Monoclinic V3Al3Bi2Sb from first principles

This crystal was modelled from VAlBi (P3112; itself made from NbSi2 by substitution) by replacing 33.3% of the Bi by Sb in an ordered pattern.

We optimised the atoms and lattice with plane-wave PBE in VASP, keeping the symmetry. We then ran TPSS (VASP) and AM05 (Quantum ESPRESSO) on the result. For comparison we relaxed it with the machine-learned potential PET-OMat-S.

Computing times, on virtual CPUs of a shared server
Method | k-points | One run
PBE (VASP) | 7×7×4 | not given
AM05 (Quantum ESPRESSO) | 7×7×4 | 7.3 min on 12 CPUs
TPSS (VASP) | 7×7×4 | not given
PET-OMat-S | n/a | under 1 s on 1 CPU
One run is the wall time to compute the 9-atom cell from scratch, at fixed geometry with those k-points, plus any analysis of its bands, orbitals and charges, which differs between methods.

The density of states is a broadened average over interpolated bands, and can be 20% or more from the value at the Fermi level itself. The spins were started parallel, and another order may lie lower.

The crystal is monoclinic (C2). Its primitive cell in POSCAR format:
V3Al3Bi2Sb
1.0
5.145 0.0134 -0.0046
-2.5608 4.4355 0.0092
-0.0064 0.011 7.1794
Al V Sb Bi
3 3 1 2
Direct
0.8152 0.6406 0.6719
0.8152 0.1745 0.3281
0.3617 0.1809 0
0.5042 0.5054 0.3281
0.5042 0.9987 0.6719
0.9979 0.4989 0
0.6795 0.8398 0
0.1611 0.3225 0.6653
0.1611 0.8386 0.3347

Property | Method and value
Formation energy (eV/atom) | PBE gives 0.124, PET-OMat-S gives 0.162
Spin moment per atom (μB) | PBE gives 0.20, TPSS gives 0.26, AM05 gives 0.14
Volume per atom (Å³) | PBE gives 18.23, PET-OMat-S gives 18.06
Bulk modulus (GPa) | PET-OMat-S gives 100
Density of states within 0.4 eV of E_F (states/eV per atom) | PBE gives 0.62, TPSS gives 0.54, AM05 gives 0.66

It has no band gap in PBE, and the states at the Fermi level are mainly V d.

At 0 K, PET-OMat-S finds no imaginary vibration in a supercell of 72 atoms. In PBE it is unstable against its elements.